Computed properties of CsInP2S6 (Imm2)

CsInP2S6 was built from CsTlP2S6 (Imm2; itself made from TlPS3 by substitution) by replacing Tl by In.

Structure relaxed by PBEsol in the program GPAW. Also run on that structure: G0W0@PBE (VASP) and mBJ (VASP). Relaxed separately: the machine-learned potential PET-OMat-S+D3(BJ).

Computing times, on virtual CPUs of a shared server
Method | k-points | One run
PBEsol (GPAW) | 5×5×5 | 4.4 min on 2 CPUs
mBJ (VASP) | 5×5×5 | not given
HSE06 (VASP) | 3×3×3 | not given
G0W0@PBE (VASP) | 2×2×2 | not given
PET-OMat-S+D3(BJ) | n/a | under 1 s on 1 CPU
One run is the wall time to compute the 10-atom cell from scratch, at fixed geometry with those k-points, plus any analysis of its bands, orbitals and charges, which differs between methods.

The G0W0@PBE gap is rough, as its k-mesh is coarse. The formation energy's elemental references include orthorhombic P and the S8 molecule. In mBJ, the valence edge lies off the points of symmetry and was only roughly located, which at times puts the hole mass 10% or more off.

The crystal is orthorhombic (Imm2). Its primitive cell in fractional coordinates:
a, b, c = 7.062, 7.062, 7.062 Å; α, β, γ = 119.36°, 101.19°, 108.4°
P 0.344 0.0093 0.3346
P 0.6747 0.0093 0.6654
S 0.2251 0.7757 0.9801
S 0.7957 0.7757 0.5507
S 0.6981 0.1981 0.5
S 0.3206 0.8206 0.5
S 0.7957 0.245 0.0199
S 0.2251 0.245 0.4493
Cs 0.7019 0.7019 0
In 0.2192 0.2192 0

At 0 K, PET-OMat-S+D3(BJ) finds no imaginary vibration in a supercell of 80 atoms.

Band gap (eV): PBEsol gives 1.30, G0W0@PBE gives 2.71, mBJ gives 1.52
Formation energy (eV/atom): PBEsol gives −0.491, PET-OMat-S+D3(BJ) gives −0.585
Volume per atom (Å³): PBEsol gives 26.41, PET-OMat-S+D3(BJ) gives 26.57
Bulk modulus (GPa): PET-OMat-S+D3(BJ) gives 13
Harmonic-mean electron mass (m_e): PBEsol gives 0.750, mBJ gives 0.997
Harmonic-mean hole mass (m_e): mBJ gives 0.95

In PBEsol the gap is indirect; the valence edge is mainly In s and S p; the conduction edge is mainly S p and P p. Local-orbital PBE in the program CP2K disagrees on the volume per atom, giving 31.63 Å³.